Computed properties of SrCaIr2Al6 (Amm2)

This crystal was built from SrPtAl3 (I4mm) by replacing 50% of the Sr by Ca in an ordered pattern, then replacing Pt by Ir.

How was it computed?
We optimised the atoms and lattice with plane-wave r2SCAN in our DFT code, keeping the symmetry. For comparison we relaxed it with PBEsol (our DFT code) and the machine-learned potential PET-OMat-S.

Computing times, on virtual CPUs of a shared AMD EPYC server
Method | k-points | One run
r2SCAN (our DFT code) | 6×6×6 | 1.7 min on 1 CPU
r2SCAN (GPAW) | 6×6×6 | not given
PBEsol (our DFT code) | 6×6×6 | 49 s on 1 CPU
M11-L (VASP) | 6×6×6 | not given
r2SCAN+rVV10 (our DFT code) | 6×6×6 | 88 s on 1 CPU
HSE06 (our DFT code) | 6×6×6 | 1.9 min on 6 CPUs
PET-OMat-S | n/a | under 1 s on 1 CPU
One run is the wall time to compute the 10-atom cell from scratch, at fixed geometry with those k-points, plus any analysis of its bands, orbitals and charges, which differs between methods.

The density of states is a broadened average over interpolated bands, and can be 20% or more from the value at the Fermi level itself.

Where are the atoms?
data_SrCaIr2Al6
_symmetry_space_group_name_H-M 'Amm2'
_symmetry_Int_Tables_number 38
_cell_length_a 6.073
_cell_length_b 6.067
_cell_length_c 10.896
_cell_angle_alpha 90
_cell_angle_beta 90
_cell_angle_gamma 90
loop_
_atom_site_label
_atom_site_fract_x
_atom_site_fract_y
_atom_site_fract_z
Al1 0 0 0.5939
Al2 0.5 0 0.0989
Al3 0.2468 0.2553 0.2574
Ca1 0 0 0.9991
Sr1 0.5 0 0.4973
Ir1 0.5 0 0.8738
Ir2 0 0 0.3697

What is known of its stability?
At 0 K, PET-OMat-S finds no imaginary vibration in a supercell of 80 atoms.

What does the calculation predict?
Property | Method and value
Formation energy (eV/atom) | r2SCAN gives −0.566, PBEsol gives −0.483, PET-OMat-S gives −0.514
Volume per atom (Å³) | r2SCAN gives 20.07, PBEsol gives 19.78, PET-OMat-S gives 20.43
Bulk modulus (GPa) | PET-OMat-S gives 75
Density of states at E_F (states/eV per atom) | r2SCAN gives 0.49, PBEsol gives 0.52

It has no band gap in r2SCAN, and the states at the Fermi level are mainly Al p and Ir d. It has none in HSE06 either.